Relaxed structures: In5N2P3

Films of In5N2P3 with (010) faces were cut to different thicknesses. Each has the bulk's composition, and bare surfaces. Indices refer to the conventional cell of the ordered crystal (Cm). The in-plane lattice was held at the bulk's, and all atoms relaxed.

In5N2P3 (Cm), relaxed in PBEsol:
{"group": "Cm", "cell": {"a": 13.014, "b": 3.895, "c": 9.545, "beta": 120.43}, "sites": [["In", "2a", 0.0763, 0.5, 0.3548], ["In", "2a", 0.2187, 0, 0.7981], ["In", "2a", 0.3205, 0.5, 0.2124], ["In", "2a", 0.4052, 0, 0.6427], ["In", "2a", 0.4854, 0.5, 0.9976], ["N", "2a", 0.4065, 0, 0.8715], ["N", "2a", 0.4939, 0.5, 0.2312], ["P", "2a", 0.0966, 0.5, 0.634], ["P", "2a", 0.1985, 0, 0.0472], ["P", "2a", 0.2984, 0.5, 0.4606]]}

The (010) surface of In5N2P3 (Cm), 3.9 Å film, relaxed in r2SCAN:
20
Lattice="11.6478 0.0028 0 -2.4374 9.2683 0 0 0 14.9478" pbc="T T F"
P 7.88 1.186 5.842
P 9.474 5.211 5.944
P 2.789 3.135 6.133
In 9.635 2.797 6.659
In 4.391 4.791 7.115
N 4.137 6.848 7.058
N -0.842 8.756 7.078
In 5.613 8.319 7.153
In 3.059 0.924 7.321
In -0.694 6.707 7.338
In 6.349 2.074 7.61
In 7.664 5.559 7.626
In 11.434 0.159 7.833
In 1.008 3.683 7.795
N -0.468 2.213 7.889
N 6.2 4.123 7.87
In 2.593 7.429 8.289
P 7.394 7.77 8.815
P 4.869 0.575 9.004
P 0.838 5.818 9.106

The (010) surface of In5N2P3 (Cm), 3.9 Å film, relaxed in PBEsol:
20
Lattice="11.6038 0 0 -2.4304 9.2304 0 0 0 14.9478" pbc="T T F"
P 7.863 1.181 5.829
P 9.452 5.186 5.941
P 2.771 3.113 6.13
In 9.597 2.786 6.688
N 4.111 6.823 7.014
In 4.367 4.769 7.113
N -0.846 8.72 7.07
In 5.592 8.285 7.15
In 3.047 0.921 7.343
In -0.693 6.675 7.36
In 6.324 2.06 7.588
In 7.634 5.536 7.605
In 11.384 0.154 7.835
In 1.005 3.67 7.798
N -0.476 2.208 7.933
N 6.171 4.105 7.878
In 2.58 7.401 8.26
P 7.358 7.728 8.818
P 4.865 0.571 9.007
P 0.846 5.796 9.118

The (010) surface of In5N2P3 (Cm), 5.8 Å film, relaxed in r2SCAN:
30
Lattice="11.6478 0.0028 0 -2.4374 9.2683 0 0 0 16.8955" pbc="T T F"
P 7.797 1.457 6.127
P 2.612 3.297 6.131
P 9.077 5.051 6.13
In 2.966 0.893 6.692
N 4.234 6.745 6.684
In -0.921 6.843 6.713
In 5.605 8.297 6.694
N -1.124 8.908 6.657
In 9.862 2.747 6.803
In 4.609 4.701 6.841
In 0.172 0.141 8.448
P 4.756 0.376 8.448
In 6.688 2.038 8.448
N -0.428 2.259 8.448
In 1.377 3.55 8.448
N 6.018 4.136 8.448
In 7.873 5.326 8.448
P 0.798 6.019 8.448
In 3.033 7.194 8.448
P 7.398 7.831 8.448
In 9.862 2.747 10.092
In 4.609 4.701 10.054
In 2.966 0.893 10.203
N 4.234 6.745 10.211
In -0.921 6.843 10.183
In 5.605 8.297 10.202
N -1.124 8.908 10.238
P 7.797 1.457 10.768
P 2.612 3.297 10.765
P 9.077 5.051 10.766

The (010) surface of In5N2P3 (Cm), 5.8 Å film, relaxed in PBEsol:
30
Lattice="11.6038 0 0 -2.4304 9.2304 0 0 0 16.8955" pbc="T T F"
P 7.762 1.457 6.127
P 2.595 3.288 6.13
P 9.033 5.024 6.129
N -1.132 8.876 6.64
In 2.956 0.892 6.711
N 4.202 6.72 6.666
In -0.926 6.813 6.729
In 5.579 8.269 6.713
In 9.824 2.734 6.82
In 4.588 4.68 6.854
In 0.18 0.136 8.448
P 4.75 0.373 8.448
In 6.682 2.027 8.448
N -0.415 2.245 8.448
In 1.388 3.527 8.448
N 6.001 4.115 8.448
In 7.858 5.292 8.448
P 0.796 5.988 8.448
In 3.024 7.159 8.448
P 7.375 7.789 8.448
In 4.588 4.68 10.041
In 9.824 2.734 10.075
In 2.956 0.892 10.185
N 4.202 6.72 10.23
In -0.926 6.813 10.166
In 5.579 8.269 10.183
N -1.132 8.876 10.255
P 7.762 1.457 10.768
P 2.595 3.288 10.766
P 9.033 5.024 10.767

The (010) surface of In5N2P3 (Cm), 7.8 Å film, relaxed in r2SCAN:
40
Lattice="11.6478 0.0028 0 -2.4374 9.2683 0 0 0 18.8433" pbc="T T F"
P 2.596 3.284 6.009
P 7.75 1.47 6.064
P 9.142 5.025 6.074
In 2.919 0.912 6.747
In -0.928 6.825 6.816
N 4.272 6.782 6.829
In 5.603 8.374 6.822
N -1.147 8.89 6.758
In 9.785 2.707 6.909
In 4.486 4.712 6.923
In 1.265 3.553 8.225
In 7.793 5.365 8.24
In 6.538 2.099 8.273
N -0.451 2.212 8.444
N 5.953 4.201 8.427
In 0.208 0.11 8.527
P 4.66 0.396 8.476
P 0.829 6.041 8.457
In 3.04 7.267 8.48
P 7.365 7.849 8.539
P 2.76 3.214 10.304
In 4.813 4.746 10.316
P 7.871 1.409 10.386
In 10.082 2.634 10.364
P 9.265 5.032 10.367
N 4.154 6.847 10.4
N -1.09 8.834 10.416
In 3.188 0.729 10.603
In -0.505 6.731 10.57
In 5.87 8.188 10.618
In 11.528 0.079 11.92
In 2.742 7.339 11.934
N -0.334 2.146 12.015
In 6.115 2.193 12.027
In 0.998 3.739 12.021
N 5.896 4.257 12.085
In 7.524 5.547 12.096
P 4.537 0.389 12.769
P 0.707 6.102 12.78
P 7.201 7.92 12.834

The (010) surface of In5N2P3 (Cm), 7.8 Å film, relaxed in PBEsol:
40
Lattice="11.6038 0 0 -2.4304 9.2304 0 0 0 18.8433" pbc="T T F"
P 2.578 3.272 6.015
P 7.712 1.471 6.071
P 9.106 4.995 6.074
In 2.907 0.911 6.778
In -0.931 6.794 6.839
N 4.242 6.76 6.807
In 5.581 8.348 6.846
N -1.156 8.857 6.751
In 9.739 2.694 6.94
In 4.459 4.692 6.941
In 1.265 3.532 8.231
In 7.77 5.336 8.236
In 6.521 2.088 8.282
N 5.933 4.183 8.428
In 0.213 0.106 8.534
P 4.649 0.394 8.493
N -0.446 2.198 8.456
P 0.83 6.012 8.462
In 3.032 7.236 8.476
P 7.342 7.81 8.546
P 2.755 3.195 10.297
In 4.8 4.722 10.309
P 7.847 1.397 10.381
In 10.049 2.62 10.367
P 9.235 5.009 10.35
N 4.141 6.814 10.387
N -1.085 8.798 10.415
In 3.183 0.72 10.607
In -0.496 6.704 10.562
In 5.851 8.147 10.612
In 11.476 0.076 11.903
In 2.722 7.309 11.903
N -0.344 2.145 12.036
In 6.086 2.179 12.005
In 0.994 3.733 11.997
N 5.861 4.242 12.093
In 7.494 5.526 12.066
P 4.519 0.38 12.769
P 0.695 6.086 12.773
P 7.165 7.887 12.829
